Relaxed structures: Hf2N2S

Hydrostatic pressure was applied to Hf2N2S. The atoms and the lattice relaxed at each pressure.

Hf2N2S (P-3m1), relaxed in PBEsol (VASP):
{"group": "P-3m1", "cell": {"a": 3.553, "c": 6.344}, "sites": [["Hf", "2d", "1/3", "2/3", 0.2957], ["N", "2d", "1/3", "2/3", 0.6349], ["S", "1a", 0, 0, 0]]}

Hf2N2S (P-3m1), at 3 GPa, relaxed in PBEsol (VASP):
{"group": "P-3m1", "cell": {"a": 3.537, "c": 6.301}, "sites": [["Hf", "2d", "1/3", "2/3", 0.2947], ["N", "2d", "1/3", "2/3", 0.6353], ["S", "1a", 0, 0, 0]]}

Hf2N2S (P-3m1), at 6 GPa, relaxed in PBEsol (VASP):
{"group": "P-3m1", "cell": {"a": 3.522, "c": 6.26}, "sites": [["Hf", "2d", "1/3", "2/3", 0.2937], ["N", "2d", "1/3", "2/3", 0.6357], ["S", "1a", 0, 0, 0]]}

Hf2N2S (P-3m1), at 9 GPa, relaxed in PBEsol (VASP):
{"group": "P-3m1", "cell": {"a": 3.508, "c": 6.221}, "sites": [["Hf", "2d", "1/3", "2/3", 0.2928], ["N", "2d", "1/3", "2/3", 0.636], ["S", "1a", 0, 0, 0]]}

Hf2N2S (P-3m1), at 12 GPa, relaxed in PBEsol (VASP):
{"group": "P-3m1", "cell": {"a": 3.495, "c": 6.185}, "sites": [["Hf", "2d", "1/3", "2/3", 0.2919], ["N", "2d", "1/3", "2/3", 0.6363], ["S", "1a", 0, 0, 0]]}
